Relaxed structures: YSc5N6

Films of YSc5N6 with (100) faces were cut to different thicknesses. Each has the bulk's composition, and bare surfaces. Indices refer to the conventional cell of the ordered crystal (C2/m). On the cubic axes of the simpler crystal in which Sc and Y aren't told apart, (100) is of the type {110}. The in-plane lattice was held at the bulk's, and all atoms relaxed.

YSc5N6 (C2/m), relaxed in LDA (Quantum ESPRESSO):
{"group": "C2/m", "cell": {"a": 10.547, "b": 3.18, "c": 9.007, "beta": 115.16}, "sites": [["N", "4i", 0.0023, 0.5, 0.2588], ["N", "4i", 0.1668, 0, 0.5822], ["N", "4i", 0.1767, 0, 0.0906], ["Sc", "2d", 0, 0.5, 0.5], ["Sc", "4i", 0.1657, 0, 0.8276], ["Sc", "4i", 0.1686, 0, 0.3386], ["Y", "2b", 0, 0.5, 0]]}

The (100) surface of YSc5N6 (C2/m), 4.8 Å film, relaxed in LDA (Quantum ESPRESSO):
12
Lattice="9.0067 0 0 0 3.18 0 0 0 16.3743" pbc="T T F"
N 2.529 1.59 6.588
Sc 4.548 1.59 6.712
N 6.795 1.59 6.691
Sc 8.793 1.59 6.681
N 8.902 0 8.108
Y 2.242 0 8.187
Sc 6.745 0 8.187
N 4.589 0 8.266
Sc 4.698 1.59 9.693
N 6.696 1.59 9.683
Sc 8.943 1.59 9.662
N 1.955 1.59 9.786

The (100) surface of YSc5N6 (C2/m), 9.6 Å film, relaxed in LDA (Quantum ESPRESSO):
24
Lattice="9.0067 0 0 0 3.18 0 0 0 21.1537" pbc="T T F"
N 2.518 1.59 6.574
Sc 4.547 1.59 6.733
Sc 8.776 1.59 6.731
N 6.784 1.59 6.798
Y 2.237 0 8.034
N 4.574 0 8.128
N 8.909 0 8.06
Sc 6.709 0 8.185
Sc 4.488 1.59 9.839
Sc 8.979 1.59 9.848
N 2.229 1.59 9.898
N 6.758 1.59 9.883
Sc 2.238 0 11.315
N 4.497 0 11.256
Sc 6.754 0 11.306
N 8.975 0 11.271
Sc 0.017 1.59 12.968
N 2.152 1.59 13.026
Y 4.49 1.59 13.12
N 6.824 1.59 13.094
Sc 2.179 0 14.421
Sc 6.957 0 14.423
N 8.949 0 14.356
N 4.208 0 14.579

The (100) surface of YSc5N6 (C2/m), 14.3 Å film, relaxed in LDA (Quantum ESPRESSO):
36
Lattice="9.0067 0 0 0 3.18 0 0 0 25.9332" pbc="T T F"
N 2.54 1.59 6.565
Sc 4.557 1.59 6.725
Sc 8.758 1.59 6.733
N 6.781 1.59 6.785
Y 2.233 0 8.032
N 4.574 0 8.144
N 8.907 0 8.079
Sc 6.71 0 8.211
Sc 4.484 1.59 9.8
N 6.772 1.59 9.842
Sc 8.966 1.59 9.843
N 2.221 1.59 9.874
Sc 2.195 0 11.344
N 4.497 0 11.269
N 8.986 0 11.344
Sc 6.769 0 11.361
N 2.158 1.59 12.977
Y 4.484 1.59 12.967
N 6.81 1.59 12.956
Sc 8.988 1.59 12.967
Sc 2.199 0 14.572
Sc 6.773 0 14.589
N 8.989 0 14.589
N 4.472 0 14.664
Sc 0.003 1.59 16.09
N 2.196 1.59 16.091
Sc 4.484 1.59 16.133
N 6.748 1.59 16.059
Sc 2.258 0 17.722
N 4.394 0 17.79
N 0.061 0 17.854
Y 6.735 0 17.901
N 2.187 1.59 19.149
Sc 0.21 1.59 19.2
Sc 4.411 1.59 19.208
N 6.428 1.59 19.368
